Relaxed structures: Sr2InNbO6

Films of Sr2InNbO6 with (010) faces were cut to different thicknesses. Each has the bulk's composition, and bare surfaces. The in-plane lattice was held at the bulk's, and all atoms relaxed.

Sr2InNbO6 (P21/c), relaxed in HSE06:
{"group": "P2_1/c", "cell": {"a": 5.719, "b": 5.759, "c": 9.909, "beta": 125.16}, "sites": [["In", "2a", 0, 0, 0], ["Nb", "2d", 0.5, 0, 0.5], ["O", "4e", 0.192, 0.0166, 0.2611], ["O", "4e", 0.2621, 0.7056, 0.035], ["O", "4e", 0.3335, 0.2267, 0.0376], ["Sr", "4e", 0.2557, 0.0302, 0.7496]]}

Sr2InNbO6 (P21/c), relaxed in PBEsol:
{"group": "P2_1/c", "cell": {"a": 5.703, "b": 5.761, "c": 9.886, "beta": 125.14}, "sites": [["In", "2a", 0, 0, 0], ["Nb", "2d", 0.5, 0, 0.5], ["O", "4e", 0.1863, 0.0194, 0.2608], ["O", "4e", 0.2617, 0.7033, 0.0376], ["O", "4e", 0.3393, 0.224, 0.0409], ["Sr", "4e", 0.2568, 0.0349, 0.7494]]}

The (010) surface of Sr2InNbO6 (P21/c), 5.8 Å film, relaxed in HSE06:
20
Lattice="5.7184 0.0001 0 -0.0124 8.1008 0 0 0 18.4612" pbc="T T F"
O 1.371 4.129 6.837
O 1.671 7.984 6.811
Sr 2.626 1.999 7.287
Sr 3 6.093 7.475
O 3.953 3.852 8.222
Nb 0.175 4.091 8.213
O 5.508 5.99 8.163
In 0.242 8.061 8.21
O 0.345 2.13 8.396
O 3.915 0.226 8.564
O 1.05 4.276 9.898
O 3.198 6.18 10.065
Nb 3.041 0.04 10.248
O 1.088 7.903 10.239
O 2.655 1.939 10.298
In 3.107 4.01 10.252
Sr 0.147 2.043 10.986
Sr 5.479 6.05 11.174
O 4.236 0.079 11.624
O 4.536 3.934 11.651

The (010) surface of Sr2InNbO6 (P21/c), 5.8 Å film, relaxed in PBEsol:
20
Lattice="5.7025 0 0 -0.0125 8.0838 0 0 0 18.4612" pbc="T T F"
O 1.651 7.959 6.807
O 1.375 4.134 6.865
Sr 2.609 1.993 7.334
Sr 3.001 6.086 7.469
O 3.942 3.861 8.164
Nb 0.175 4.079 8.247
In 0.247 8.048 8.235
O 5.515 5.983 8.284
O 0.335 2.119 8.443
O 3.891 0.198 8.497
O 1.034 4.24 9.964
O 3.18 6.161 10.018
Nb 3.032 0.038 10.215
O 2.67 1.941 10.177
In 3.105 4.006 10.226
O 1.084 7.903 10.297
Sr 0.156 2.044 10.992
Sr 5.454 6.035 11.127
O 4.233 0.092 11.596
O 4.509 3.917 11.654

The (010) surface of Sr2InNbO6 (P21/c), 5.8 Å film, relaxed in r2SCAN:
20
Lattice="5.7342 0.0003 0 -0.0122 8.1187 0 0 0 18.4612" pbc="T T F"
O 1.65 8.004 6.802
O 1.373 4.147 6.854
Sr 2.643 2.001 7.328
Sr 3.004 6.115 7.449
O 3.967 3.894 8.179
Nb 0.176 4.094 8.24
In 0.242 8.087 8.227
O 5.576 6.009 8.29
O 0.32 2.126 8.428
O 3.918 0.178 8.504
O 1.045 4.237 9.957
O 3.181 6.185 10.033
Nb 3.049 0.035 10.221
O 2.715 1.949 10.171
In 3.115 4.028 10.234
O 1.094 7.953 10.282
Sr 0.143 2.055 11.012
Sr 5.504 6.06 11.133
O 4.246 0.088 11.607
O 4.523 3.945 11.659

The (010) surface of Sr2InNbO6 (P21/c), 8.6 Å film, relaxed in HSE06:
30
Lattice="5.7184 0.0001 0 -0.0124 8.1008 0 0 0 21.3415" pbc="T T F"
O 1.845 0.049 6.78
O 1.6 4.025 6.91
O 5.334 5.929 7.384
Sr 2.852 6.13 7.622
Sr 2.881 2.004 7.714
In 0.111 8.036 7.776
O 5.489 2.172 7.881
Nb 0.088 4.138 7.935
O 3.954 4.154 8.863
O 4.047 8.002 9.038
O 0.978 4.351 9.552
O 1.241 7.762 9.592
O 2.608 1.927 10.324
Sr 0.071 1.925 10.48
Nb 2.859 0 10.671
In 2.853 4.05 10.671
Sr 5.635 6.176 10.862
O 3.098 6.174 11.017
O 4.465 0.339 11.749
O 4.728 3.75 11.789
O 1.66 0.099 12.304
O 1.752 3.947 12.478
Nb 5.618 3.963 13.407
O 0.217 5.929 13.46
In 5.595 0.064 13.566
Sr 2.825 6.097 13.627
Sr 2.854 1.971 13.72
O 0.372 2.172 13.957
O 4.106 4.076 14.432
O 3.861 8.051 14.561

The (010) surface of Sr2InNbO6 (P21/c), 8.6 Å film, relaxed in PBEsol:
30
Lattice="5.7025 0 0 -0.0125 8.0838 0 0 0 21.3415" pbc="T T F"
O 1.873 0.053 6.786
O 1.641 4.023 6.935
O 5.301 5.919 7.347
Sr 2.888 2.007 7.73
Sr 2.848 6.122 7.674
In 0.117 8.018 7.754
O 5.473 2.169 7.872
Nb 0.093 4.141 7.93
O 3.951 4.147 8.872
O 4.052 7.994 9.046
O 0.969 4.372 9.565
O 1.245 7.703 9.577
O 2.569 1.927 10.298
Sr 0.059 1.918 10.449
Nb 2.851 0 10.671
In 2.845 4.042 10.671
Sr 5.631 6.165 10.893
O 3.121 6.157 11.043
O 4.444 0.381 11.764
O 4.721 3.711 11.777
O 1.638 0.09 12.296
O 1.739 3.937 12.469
Nb 5.597 3.942 13.411
O 0.217 5.915 13.47
In 5.573 0.066 13.587
Sr 2.802 6.077 13.612
Sr 2.842 1.962 13.668
O 0.389 2.165 13.995
O 4.049 4.061 14.407
O 3.817 8.031 14.556

The (010) surface of Sr2InNbO6 (P21/c), 8.6 Å film, relaxed in r2SCAN:
30
Lattice="5.7342 0.0003 0 -0.0122 8.1187 0 0 0 21.3415" pbc="T T F"
O 1.865 0.05 6.772
O 1.629 4.039 6.909
O 5.352 5.95 7.381
Sr 2.898 2.011 7.714
Sr 2.859 6.148 7.656
In 0.115 8.06 7.756
O 5.518 2.171 7.874
Nb 0.097 4.151 7.927
O 3.976 4.156 8.869
O 4.072 8.03 9.039
O 0.989 4.367 9.557
O 1.251 7.77 9.574
O 2.609 1.938 10.326
Sr 0.065 1.929 10.474
Nb 2.867 0 10.671
In 2.861 4.06 10.671
Sr 5.657 6.19 10.868
O 3.113 6.181 11.016
O 4.471 0.349 11.768
O 4.733 3.752 11.785
O 1.65 0.089 12.303
O 1.746 3.963 12.473
Nb 5.625 3.968 13.415
O 0.204 5.948 13.468
In 5.607 0.059 13.586
Sr 2.824 6.108 13.627
Sr 2.863 1.971 13.686
O 0.37 2.169 13.961
O 4.093 4.08 14.433
O 3.857 8.069 14.569

The (010) surface of Sr2InNbO6 (P21/c), 11.5 Å film, relaxed in HSE06:
40
Lattice="5.7184 0.0001 0 -0.0124 8.1008 0 0 0 24.2219" pbc="T T F"
O 1.53 4.124 6.825
O 1.808 8.047 6.762
Sr 2.723 1.99 7.56
O 5.29 5.961 7.61
Sr 2.839 6.111 7.721
In 0.118 8.042 7.838
O 0.069 2.144 7.953
Nb 0.105 4.123 7.972
O 3.924 3.907 8.711
O 4.017 0.157 9.001
O 1.022 4.339 9.566
O 1.241 7.838 9.65
Sr 0.047 1.961 10.588
In 2.951 4.053 10.597
O 3.239 6.149 10.645
Nb 2.918 8.059 10.628
O 2.584 1.942 10.671
Sr 0.056 6.122 11.011
O 4.491 0.228 11.835
O 4.638 3.811 11.91
O 1.773 7.862 12.312
O 1.626 4.279 12.386
Sr 2.922 2.072 13.211
In 0.098 0.002 13.625
O 0.386 2.099 13.577
Nb 0.065 4.008 13.594
Sr 2.9 6.012 13.634
O 5.437 5.992 13.551
O 4.106 3.788 14.572
O 3.887 0.288 14.656
O 1.152 4.207 15.221
O 1.059 7.957 15.511
Nb 2.971 0.073 16.249
O 2.922 6.195 16.269
In 2.984 3.992 16.384
Sr 5.704 2.06 16.501
O 2.437 1.911 16.612
Sr 5.576 6.041 16.662
O 4.395 0.073 17.396
O 4.674 3.997 17.46

The (010) surface of Sr2InNbO6 (P21/c), 11.5 Å film, relaxed in PBEsol:
40
Lattice="5.7025 0 0 -0.0125 8.0838 0 0 0 24.2219" pbc="T T F"
O 1.83 8.01 6.771
O 1.589 4.133 6.856
Sr 2.719 1.986 7.566
O 5.241 5.942 7.572
Sr 2.829 6.099 7.806
In 0.11 8.019 7.805
O 0.094 2.141 7.914
Nb 0.114 4.124 7.961
O 3.937 3.855 8.749
O 4.01 0.201 8.995
O 1.011 4.356 9.577
O 1.224 7.797 9.639
Sr 0.002 1.96 10.51
In 2.929 4.046 10.611
O 3.267 6.136 10.599
Nb 2.894 8.046 10.634
O 2.519 1.938 10.679
Sr 0.048 6.112 11.022
O 4.484 0.262 11.83
O 4.631 3.759 11.91
O 1.773 7.801 12.312
O 1.627 4.303 12.392
Sr 2.906 2.07 13.2
O 5.364 5.98 13.542
In 0.084 0.004 13.611
O 0.422 2.094 13.623
Nb 0.049 4.004 13.588
Sr 2.847 6.002 13.712
O 3.868 0.314 14.645
O 4.082 3.755 14.583
O 1.153 4.242 15.227
O 1.079 7.897 15.473
Nb 2.971 0.082 16.261
O 2.939 6.183 16.308
Sr 5.687 2.057 16.416
In 2.967 3.977 16.416
O 2.396 1.9 16.65
Sr 5.564 6.028 16.656
O 4.447 0.091 17.365
O 4.687 3.968 17.451

The (010) surface of Sr2InNbO6 (P21/c), 11.5 Å film, relaxed in r2SCAN:
40
Lattice="5.7342 0.0003 0 -0.0122 8.1187 0 0 0 24.2219" pbc="T T F"
O 1.582 4.136 6.837
O 1.835 8.062 6.761
Sr 2.763 1.993 7.573
O 5.305 5.975 7.588
Sr 2.851 6.127 7.765
In 0.117 8.063 7.803
O 0.051 2.147 7.901
Nb 0.115 4.133 7.951
O 3.955 3.91 8.745
O 4.041 0.165 9
O 1.023 4.34 9.566
O 1.238 7.852 9.628
Sr 0.016 1.97 10.551
In 2.942 4.063 10.607
O 3.243 6.16 10.633
Nb 2.911 8.08 10.632
O 2.569 1.949 10.667
Sr 0.04 6.135 10.994
O 4.5 0.238 11.839
O 4.642 3.81 11.911
O 1.768 7.87 12.311
O 1.627 4.298 12.383
Sr 2.913 2.076 13.228
In 0.081 0.003 13.615
O 0.382 2.1 13.589
Nb 0.05 4.021 13.59
O 5.43 6.009 13.555
Sr 2.877 6.03 13.67
O 4.111 3.793 14.594
O 3.896 0.28 14.656
O 1.168 4.224 15.222
O 1.082 7.97 15.477
Nb 2.988 0.074 16.271
O 2.912 6.206 16.321
In 2.991 4.004 16.419
Sr 5.724 2.068 16.457
O 2.444 1.915 16.634
Sr 5.624 6.053 16.649
O 4.455 0.077 17.385
O 4.708 4.003 17.461
